Relaxed structures: Zn3GaAlN4

In Zn3GaAlN4, a fraction x of the Al atoms was replaced by B. Every composition used one cell of 18 atoms with 2 of these sites, and the atoms and the lattice relaxed.

Zn3GaAlN4 (Cc), relaxed in PBE+D3(BJ) (SIESTA):
{"group": "Cc", "cell": {"a": 13.987, "b": 6.493, "c": 5.681, "beta": 97.6}, "sites": [["Al", "4a", 0.1834, 0.3812, 0.5587], ["Ga", "4a", 0.3167, 0.1221, 0.4409], ["N", "4a", 0.1332, 0.3962, 0.8571], ["N", "4a", 0.1707, 0.1305, 0.3894], ["N", "4a", 0.322, 0.3787, 0.6153], ["N", "4a", 0.3724, 0.1091, 0.1396], ["Zn", "4a", 0.0026, 0.4136, 0.7495], ["Zn", "4a", 0.1453, 0.1289, 0.0432], ["Zn", "4a", 0.3538, 0.3709, 0.9564]]}

Zn6Ga2AlBN8 (P1), relaxed in PBE+D3(BJ) (SIESTA):
18
Lattice="6.7342 -3.0547 -0.1687 6.8419 3.3081 -0.1757 -0.3371 -0.0232 5.5071" pbc="T T T"
Ga 9.312 -0.622 0.148
Zn 1.972 -0.765 0.219
N 4.604 2.23 0.341
N 4.843 -0.436 0.495
Zn 6.594 -0.288 1.151
N 8.308 -0.51 1.827
N 2.182 -0.706 2.116
Al 4.086 -0.634 2.297
Zn 4.759 2.329 2.309
Ga 9.091 0.941 2.872
N 11.12 0.999 2.95
Zn 1.783 0.917 3.056
N 4.652 0.716 3.549
Zn 6.438 0.644 4.043
N 8.2 0.82 4.604
N 2.403 0.771 4.88
Zn 11.35 0.971 4.904
B 3.982 0.808 5.043

Zn3GaBN4 (Cc), relaxed in PBE+D3(BJ) (SIESTA):
{"group": "Cc", "cell": {"a": 13.293, "b": 6.228, "c": 5.335, "beta": 91.53}, "sites": [["B", "4a", 0.1883, 0.3875, 0.5694], ["Ga", "4a", 0.3123, 0.1232, 0.4225], ["N", "4a", 0.1455, 0.4183, 0.871], ["N", "4a", 0.1592, 0.1581, 0.4439], ["N", "4a", 0.3056, 0.3861, 0.5916], ["N", "4a", 0.3826, 0.1027, 0.1094], ["Zn", "4a", 0.0132, 0.4366, 0.74], ["Zn", "4a", 0.1377, 0.1384, 0.0737], ["Zn", "4a", 0.3556, 0.3646, 0.9286]]}
